Hexagonal Ba2SrAg6 from first principles

The starting structure is a calculated one from the Alexandria database (agm005611358).

We optimised the atoms and lattice with plane-wave r2SCAN in our DFT code, keeping the symmetry. We then ran TASK (VASP) on the result. For comparison we relaxed it with PBEsol (our DFT code) and the machine-learned potential PET-OMat-S.

Computing times, on virtual CPUs of a shared AMD EPYC server
Method | k-points | One run
r2SCAN (our DFT code) | 5×5×8 | 62 s on 1 CPU
r2SCAN (VASP) | 5×5×8 | not given
PBEsol (our DFT code) | 5×5×8 | 56 s on 1 CPU
SCAN (VASP) | 5×5×8 | not given
TASK (VASP) | 5×5×8 | not given
HSE06 (our DFT code) | 5×5×8 | 89 s on 8 CPUs
PET-OMat-S | n/a | under 1 s on 1 CPU
One run is the wall time to compute the 9-atom cell from scratch, at fixed geometry with those k-points, plus any analysis of its bands, orbitals and charges, which differs between methods.

TASK is a meta-GGA for band gaps, whose exchange depends strongly on the kinetic energy density, with LDA correlation. The density of states is a broadened average over interpolated bands, and can be 20% or more from the value at the Fermi level itself.

The crystal is hexagonal (P6/mmm). Its primitive cell in extended XYZ format, in Å:
9
Lattice="8.3725 0 0 -4.1862 7.2508 0 0 0 4.2529" pbc="T T T"
Sr 0 0 0
Ag 2.769 0 2.126
Ag 5.603 0 2.126
Ag 1.385 2.398 2.126
Ag 2.801 4.852 2.126
Ag -1.385 2.398 2.126
Ag -2.801 4.852 2.126
Ba 0 4.834 0
Ba 4.186 2.417 0

Method | Formation energy (eV/atom) | Bulk modulus (GPa) | Density of states within 0.4 eV of E_F (states/eV per atom) | Shear modulus (GPa)
r2SCAN | −0.279 | n/a | 0.39 | n/a
PBEsol | −0.238 | 40 | 0.40 | 17
PET-OMat-S | −0.296 | 33 | n/a | 14
TASK | n/a | n/a | 0.34 | n/a

At 0 K, PBEsol finds no imaginary vibration at the zone centre.